Relaxed structures: Y3PtZn2

In Y3PtZn2, every Zn atom was replaced by Li or Cd. Each began in the structure of Y3PtZn2, and the atoms and the lattice relaxed within its symmetry.

Y3PtZn2 (P-3m1), relaxed in PBEsol (GPAW):
{"group": "P-3m1", "cell": {"a": 4.922, "c": 6.067}, "sites": [["Pt", "1b", 0, 0, 0.5], ["Y", "1a", 0, 0, 0], ["Y", "2d", "1/3", "2/3", 0.3445], ["Zn", "2d", "1/3", "2/3", 0.8551]]}

Y3PtZn2 (P-3m1), relaxed in vdW-DF (SIESTA):
{"group": "P-3m1", "cell": {"a": 5.037, "c": 6.196}, "sites": [["Pt", "1b", 0, 0, 0.5], ["Y", "1a", 0, 0, 0], ["Y", "2d", "1/3", "2/3", 0.343], ["Zn", "2d", "1/3", "2/3", 0.8501]]}

Y3PtLi2 (P-3m1), relaxed in PBEsol (GPAW):
{"group": "P-3m1", "cell": {"a": 4.961, "c": 6.192}, "sites": [["Li", "2d", "1/3", "2/3", 0.8373], ["Pt", "1b", 0, 0, 0.5], ["Y", "1a", 0, 0, 0], ["Y", "2d", "1/3", "2/3", 0.3485]]}

Y3PtLi2 (P-3m1), relaxed in vdW-DF (SIESTA):
{"group": "P-3m1", "cell": {"a": 5.053, "c": 6.299}, "sites": [["Li", "2d", "1/3", "2/3", 0.8411], ["Pt", "1b", 0, 0, 0.5], ["Y", "1a", 0, 0, 0], ["Y", "2d", "1/3", "2/3", 0.3466]]}

Y3PtCd2 (P-3m1), relaxed in PBEsol (GPAW):
{"group": "P-3m1", "cell": {"a": 5.059, "c": 6.263}, "sites": [["Cd", "2d", "1/3", "2/3", 0.8591], ["Pt", "1b", 0, 0, 0.5], ["Y", "1a", 0, 0, 0], ["Y", "2d", "1/3", "2/3", 0.3564]]}

Y3PtCd2 (P-3m1), relaxed in vdW-DF (SIESTA):
{"group": "P-3m1", "cell": {"a": 5.167, "c": 6.396}, "sites": [["Cd", "2d", "1/3", "2/3", 0.8584], ["Pt", "1b", 0, 0, 0.5], ["Y", "1a", 0, 0, 0], ["Y", "2d", "1/3", "2/3", 0.3562]]}

Y3PtLi2 (P-3m1), held on the lattice of Y3PtZn2, relaxed in r2SCAN (VASP) (doubtful):
{"group": "P-3m1", "cell": {"a": 4.976, "c": 6.14}, "sites": [["Li", "2d", "1/3", "2/3", 0.8315], ["Pt", "1b", 0, 0, 0.5], ["Y", "1a", 0, 0, 0], ["Y", "2d", "1/3", "2/3", 0.3456]]}

Y3PtLi2 (P-3m1), held on the lattice of Y3PtZn2, relaxed in PBEsol (GPAW):
{"group": "P-3m1", "cell": {"a": 4.922, "c": 6.067}, "sites": [["Li", "2d", "1/3", "2/3", 0.835], ["Pt", "1b", 0, 0, 0.5], ["Y", "1a", 0, 0, 0], ["Y", "2d", "1/3", "2/3", 0.3456]]}

Y3PtLi2 (P-3m1), held on the lattice of Y3PtZn2, relaxed in vdW-DF (SIESTA):
{"group": "P-3m1", "cell": {"a": 5.037, "c": 6.197}, "sites": [["Li", "2d", "1/3", "2/3", 0.8394], ["Pt", "1b", 0, 0, 0.5], ["Y", "1a", 0, 0, 0], ["Y", "2d", "1/3", "2/3", 0.3447]]}
